Computed properties of TiTa2VC2 (Pm)

The starting structure is that of Ta2C (P-3m1), with 1/4 of the Ta replaced by V and 1/4 of the Ta replaced by Ti in one ordered arrangement.

How was it computed?
VASP relaxed the cell in r2SCAN, with PBE PAW potentials (C, Ti_sv, V_sv, Ta_pv), a 520 eV cutoff, Gaussian smearing of 0.1 eV. A copy was also relaxed with PBE (Quantum ESPRESSO) and the machine-learned potential PET-MAD-S 1.6.

Computing times, on virtual CPUs of a shared server
Method | k-points | One run
r2SCAN (VASP) | 8×13×8 | not given
r2SCAN (GPAW) | 8×13×8 | 4.7 min on 8 CPUs
PBE (Quantum ESPRESSO) | 8×13×8 | not given
SCAN (GPAW) | 8×13×8 | 4.5 min on 8 CPUs
PET-MAD-S 1.6 | n/a | under 1 s on 1 CPU
One run is the wall time to compute the 6-atom cell from scratch, at fixed geometry with those k-points, plus any analysis of its bands, orbitals and charges, which differs between methods.

The density of states is a broadened average over interpolated bands, and can be 20% or more from the value at the Fermi level itself. The formation energy's elemental references include diamond-cubic C.

What does the calculation predict?
Property | Method and value
Formation energy (eV/atom) | r2SCAN gives −0.681, PBE gives −0.612, PET-MAD-S 1.6 gives −0.703
Volume per atom (Å³) | r2SCAN gives 12.84, PBE gives 12.93, PET-MAD-S 1.6 gives 12.87
Bulk modulus (GPa) | PET-MAD-S 1.6 gives 210
Density of states within 0.4 eV of E_F (states/eV per atom) | r2SCAN gives 0.42, PBE gives 0.48

It has no band gap in r2SCAN, and the states at the Fermi level are mainly V d, Ta d and Ti d.

What is known of its stability?
At 0 K, PET-MAD-S 1.6 finds no imaginary vibration in a supercell of 48 atoms.

Where are the atoms?
data_TiTa2VC2
_symmetry_space_group_name_H-M 'Pm'
_symmetry_Int_Tables_number 6
_cell_length_a 4.838
_cell_length_b 3.072
_cell_length_c 5.202
_cell_angle_alpha 90
_cell_angle_beta 94.69
_cell_angle_gamma 90
loop_
_atom_site_label
_atom_site_fract_x
_atom_site_fract_y
_atom_site_fract_z
C1 0.9924 0 0.9945
C2 0.9983 0.5 0.5046
Ti1 0.2438 0.5 0.1835
V1 0.7606 0.5 0.815
Ta1 0.7406 0 0.3118
Ta2 0.2643 0 0.6906